Relaxed structures: NbO

A uniaxial stress strained NbO along [111]. Positive strain is tensile. The atoms and the rest of the lattice relaxed, so that the only stress is the imposed one.

NbO (Pm-3m), relaxed in MS2 (VASP):
{"group": "Pm-3m", "cell": {"a": 4.206}, "sites": [["Nb", "3c", 0, 0.5, 0.5], ["O", "3d", 0, 0, 0.5]]}

NbO (Pm-3m), -0.5% uniaxial strain along [111], relaxed in LDA (VASP):
{"group": "R-3m", "cell": {"a": 5.944, "c": 7.232}, "sites": [["Nb", "9e", 0, 0.5, 0], ["O", "9d", 0, 0.5, 0.5]]}

NbO (Pm-3m), -0.5% uniaxial strain along [111], relaxed in N12 (VASP):
{"group": "R-3m", "cell": {"a": 5.925, "c": 7.209}, "sites": [["Nb", "9e", 0, 0.5, 0], ["O", "9d", 0, 0.5, 0.5]]}

NbO (Pm-3m), -0.5% uniaxial strain along [111], relaxed in MS2 (VASP):
{"group": "R-3m", "cell": {"a": 5.957, "c": 7.249}, "sites": [["Nb", "9e", 0, 0.5, 0], ["O", "9d", 0, 0.5, 0.5]]}

NbO (Pm-3m), +0.5% uniaxial strain along [111], relaxed in LDA (VASP):
{"group": "R-3m", "cell": {"a": 5.925, "c": 7.305}, "sites": [["Nb", "9e", 0, 0.5, 0], ["O", "9d", 0, 0.5, 0.5]]}

NbO (Pm-3m), +0.5% uniaxial strain along [111], relaxed in N12 (VASP):
{"group": "R-3m", "cell": {"a": 5.907, "c": 7.282}, "sites": [["Nb", "9e", 0, 0.5, 0], ["O", "9d", 0, 0.5, 0.5]]}

NbO (Pm-3m), +0.5% uniaxial strain along [111], relaxed in MS2 (VASP):
{"group": "R-3m", "cell": {"a": 5.939, "c": 7.322}, "sites": [["Nb", "9e", 0, 0.5, 0], ["O", "9d", 0, 0.5, 0.5]]}

NbO (Pm-3m), +1% uniaxial strain along [111], relaxed in LDA (VASP):
{"group": "R-3m", "cell": {"a": 5.916, "c": 7.341}, "sites": [["Nb", "9e", 0, 0.5, 0], ["O", "9d", 0, 0.5, 0.5]]}

NbO (Pm-3m), +1% uniaxial strain along [111], relaxed in N12 (VASP):
{"group": "R-3m", "cell": {"a": 5.898, "c": 7.318}, "sites": [["Nb", "9e", 0, 0.5, 0], ["O", "9d", 0, 0.5, 0.5]]}

NbO (Pm-3m), +1% uniaxial strain along [111], relaxed in MS2 (VASP):
{"group": "R-3m", "cell": {"a": 5.93, "c": 7.358}, "sites": [["Nb", "9e", 0, 0.5, 0], ["O", "9d", 0, 0.5, 0.5]]}

NbO (Pm-3m), +1% uniaxial strain along [111], other dimensions held, relaxed in LDA (VASP):
{"group": "R-3m", "cell": {"a": 5.935, "c": 7.341}, "sites": [["Nb", "9e", 0, 0.5, 0], ["O", "9d", 0, 0.5, 0.5]]}

NbO (Pm-3m), +1% uniaxial strain along [111], other dimensions held, relaxed in N12 (VASP):
{"group": "R-3m", "cell": {"a": 5.916, "c": 7.318}, "sites": [["Nb", "9e", 0, 0.5, 0], ["O", "9d", 0, 0.5, 0.5]]}

NbO (Pm-3m), +1% uniaxial strain along [111], other dimensions held, relaxed in MS2 (VASP):
{"group": "R-3m", "cell": {"a": 5.948, "c": 7.358}, "sites": [["Nb", "9e", 0, 0.5, 0], ["O", "9d", 0, 0.5, 0.5]]}
